Relaxed structures: NbRh

In NbRh, one Rh atom in 12 (site 2 of 2) was replaced by Co, Ni or Pt. All runs used one cell of 24 atoms, in which the atoms and the lattice relaxed.

Co substituting for Rh (site 2 of 2) in NbRh (Pmma), 1 in 12, relaxed in r2SCAN (doubtful: the cell, or its vacuum, may be too small for this result):
24
Lattice="-0.0004 2.8382 4.8149 -0.0004 -2.8382 4.8149 13.6221 0 -0.0011" pbc="T T T"
Nb 3.342 0.019 0.242
Nb 7.976 -0.001 1.554
Nb 12.525 0.014 1.602
Rh 3.414 -1.419 2.579
Rh 3.39 1.419 2.57
Nb 5.652 0 3.211
Nb 1.162 0.001 3.257
Rh 7.929 -1.419 3.951
Rh 12.518 -1.419 4.022
Rh 7.929 1.419 3.953
Rh 12.486 1.419 4.013
Nb 10.212 -0.002 4.579
Nb 3.342 -0.019 5.057
Rh 5.664 -1.419 5.624
Rh 5.664 1.419 5.621
Co 1.121 -1.419 5.678
Rh 1.118 1.419 5.673
Nb 7.976 0.001 6.369
Nb 12.525 -0.014 6.417
Rh 10.24 -1.419 7.04
Rh 10.249 1.419 7.041
Nb 5.651 0 8.026
Nb 1.162 -0.001 8.072
Nb 10.211 0.002 9.394

Co substituting for Rh (site 2 of 2) in NbRh (Pmma), 1 in 12, relaxed in PBEsol (doubtful: the cell, or its vacuum, may be too small for this result):
24
Lattice="0.0006 2.817 4.7856 0.0006 -2.817 4.7856 13.5397 0 0.0018" pbc="T T T"
Nb 3.33 0.017 0.221
Nb 7.923 -0.001 1.561
Nb 12.444 0.013 1.583
Rh 3.369 1.409 2.545
Rh 3.389 -1.409 2.553
Nb 1.152 0.001 3.223
Nb 5.617 0 3.202
Rh 7.886 -1.409 3.943
Rh 7.886 1.409 3.944
Rh 12.444 -1.409 3.988
Rh 12.414 1.409 3.977
Nb 10.155 -0.001 4.575
Nb 3.33 -0.017 5.007
Co 1.12 -1.409 5.629
Rh 5.633 -1.409 5.6
Rh 1.116 1.409 5.626
Rh 5.633 1.409 5.598
Nb 7.924 0.001 6.346
Nb 12.445 -0.013 6.368
Rh 10.176 -1.409 7.013
Rh 10.183 1.409 7.014
Nb 1.152 -0.001 8.009
Nb 5.617 0 7.988
Nb 10.155 0.001 9.361

Ni substituting for Rh (site 2 of 2) in NbRh (Pmma), 1 in 12, relaxed in r2SCAN (doubtful: the cell, or its vacuum, may be too small for this result):
24
Lattice="-0.0101 2.831 4.8232 -0.0101 -2.831 4.8232 13.6421 0 -0.0286" pbc="T T T"
Nb 3.375 0.005 0.208
Nb 7.977 0 1.56
Nb 12.517 0.007 1.578
Rh 3.374 1.415 2.536
Rh 3.408 -1.415 2.568
Nb 1.152 0 3.24
Nb 5.651 0.002 3.215
Rh 7.938 -1.415 3.964
Rh 12.54 -1.415 4.008
Rh 7.939 1.415 3.963
Rh 12.506 1.415 3.984
Nb 10.227 0.002 4.583
Nb 3.365 -0.005 5.031
Rh 5.668 -1.415 5.631
Rh 5.665 1.415 5.632
Ni 1.106 -1.415 5.66
Rh 1.117 1.415 5.661
Nb 7.967 0 6.384
Nb 12.507 -0.007 6.401
Rh 10.231 -1.415 7.045
Rh 10.235 1.415 7.053
Nb 5.64 -0.002 8.039
Nb 1.142 0 8.063
Nb 10.217 -0.002 9.406

Ni substituting for Rh (site 2 of 2) in NbRh (Pmma), 1 in 12, relaxed in PBEsol (doubtful: the cell, or its vacuum, may be too small for this result):
24
Lattice="-0.0074 2.8109 4.7941 -0.0074 -2.8109 4.7941 13.5554 0 -0.021" pbc="T T T"
Nb 3.358 0.005 0.19
Nb 7.924 0 1.564
Nb 12.436 0.006 1.568
Rh 3.385 -1.405 2.542
Rh 3.355 1.405 2.514
Nb 1.143 0.001 3.213
Nb 5.618 0.001 3.202
Rh 7.893 -1.405 3.953
Rh 12.459 -1.405 3.983
Rh 7.894 1.405 3.951
Rh 12.428 1.405 3.96
Nb 10.166 0.002 4.583
Nb 3.351 -0.005 4.984
Ni 1.106 -1.405 5.619
Rh 5.634 -1.405 5.603
Rh 1.115 1.405 5.62
Rh 5.631 1.405 5.605
Nb 7.916 0 6.358
Nb 12.429 -0.006 6.362
Rh 10.168 -1.405 7.022
Rh 10.172 1.405 7.029
Nb 1.136 -0.001 8.007
Nb 5.611 -0.001 7.996
Nb 10.158 -0.002 9.377

Pt substituting for Rh (site 2 of 2) in NbRh (Pmma), 1 in 12, relaxed in r2SCAN (doubtful: the cell, or its vacuum, may be too small for this result):
24
Lattice="-0.0138 2.8355 4.8451 -0.0138 -2.8355 4.8451 13.7004 0 -0.0391" pbc="T T T"
Nb 3.445 -0.009 0.185
Nb 8.006 0 1.573
Nb 12.517 -0.004 1.59
Rh 3.425 -1.418 2.566
Rh 3.419 1.418 2.557
Nb 1.156 -0.001 3.246
Nb 5.683 0.002 3.223
Rh 7.974 -1.418 3.987
Rh 12.55 -1.418 3.995
Rh 7.974 1.418 3.985
Rh 12.55 1.418 3.992
Nb 10.259 0.001 4.599
Nb 3.431 0.009 5.03
Pt 1.107 -1.418 5.677
Rh 5.706 -1.418 5.655
Rh 1.116 1.418 5.676
Rh 5.709 1.418 5.659
Nb 7.992 0 6.418
Nb 12.503 0.004 6.435
Rh 10.248 -1.418 7.08
Rh 10.248 1.418 7.082
Nb 1.142 0.001 8.091
Nb 5.669 -0.002 8.068
Nb 10.245 -0.001 9.444

Pt substituting for Rh (site 2 of 2) in NbRh (Pmma), 1 in 12, relaxed in PBEsol (doubtful: the cell, or its vacuum, may be too small for this result):
24
Lattice="-0.0113 2.8161 4.8161 -0.0113 -2.8161 4.8161 13.6154 0 -0.0322" pbc="T T T"
Nb 3.424 -0.009 0.169
Nb 7.955 0 1.57
Nb 12.442 -0.004 1.585
Rh 3.404 -1.408 2.543
Rh 3.398 1.408 2.535
Nb 1.147 -0.001 3.224
Nb 5.651 0.001 3.205
Rh 7.928 -1.408 3.969
Rh 12.474 -1.408 3.977
Rh 7.928 1.408 3.967
Rh 12.473 1.408 3.974
Nb 10.198 0.001 4.596
Nb 3.413 0.009 4.985
Pt 1.106 -1.408 5.642
Rh 5.671 -1.408 5.623
Rh 1.114 1.408 5.641
Rh 5.673 1.408 5.627
Nb 7.944 0 6.386
Nb 12.43 0.004 6.401
Rh 10.188 -1.408 7.053
Rh 10.188 1.408 7.056
Nb 1.136 0.001 8.04
Nb 5.64 -0.001 8.021
Nb 10.186 -0.001 9.412
